Computed properties of CoNiGe4 (R-3m)

This crystal was modelled from CoNiSi4 (R-3m; itself made from NiSi2 by substitution) by replacing Si by Ge.

PBEsol: plane-wave DFT, gave the structure
MACE-MPA-0: machine-learned potential, relaxed for itself
r2SCAN: meta-GGA DFT, relaxed for itself

Computing times, on virtual CPUs of a shared Intel Xeon (Granite Rapids) server
Method | k-points | One run
PBEsol | 13×13×13 | 2.9 min on 1 CPU
r2SCAN | 13×13×13 | 3 min on 1 CPU
MACE-MPA-0 | n/a | under 1 s on 1 CPU
One run is the wall time to compute the 6-atom cell from scratch, at fixed geometry with those k-points, plus any analysis of its bands, orbitals and charges, which differs between methods.

The density of states is a broadened average over interpolated bands, and can be 20% or more from the value at the Fermi level itself. The properties listed below are for a state with no moment on Co or Ni.

Formation energy (eV/atom): PBEsol gives −0.232, MACE-MPA-0 gives −0.168, r2SCAN gives −0.081
Volume per atom (Å³): PBEsol gives 14.78, MACE-MPA-0 gives 15.53, r2SCAN gives 14.86
Bulk modulus (GPa): MACE-MPA-0 gives 124
Density of states within 0.4 eV of E_F (states/eV per atom): PBEsol gives 0.36, r2SCAN gives 0.31

It has no band gap in PBEsol.

At 0 K, MACE-MPA-0 finds no imaginary vibration in a supercell of 48 atoms.

The crystal is trigonal (R-3m). Its primitive cell in POSCAR format:
CoNiGe4
1.0
1.9868 1.1471 6.4869
-1.9868 1.1471 6.4869
0 -2.2942 6.4869
Ge Co Ni
4 1 1
Direct
0.3765 0.3765 0.3765
0.1267 0.1267 0.1267
0.8733 0.8733 0.8733
0.6235 0.6235 0.6235
0.5 0.5 0.5
0 0 0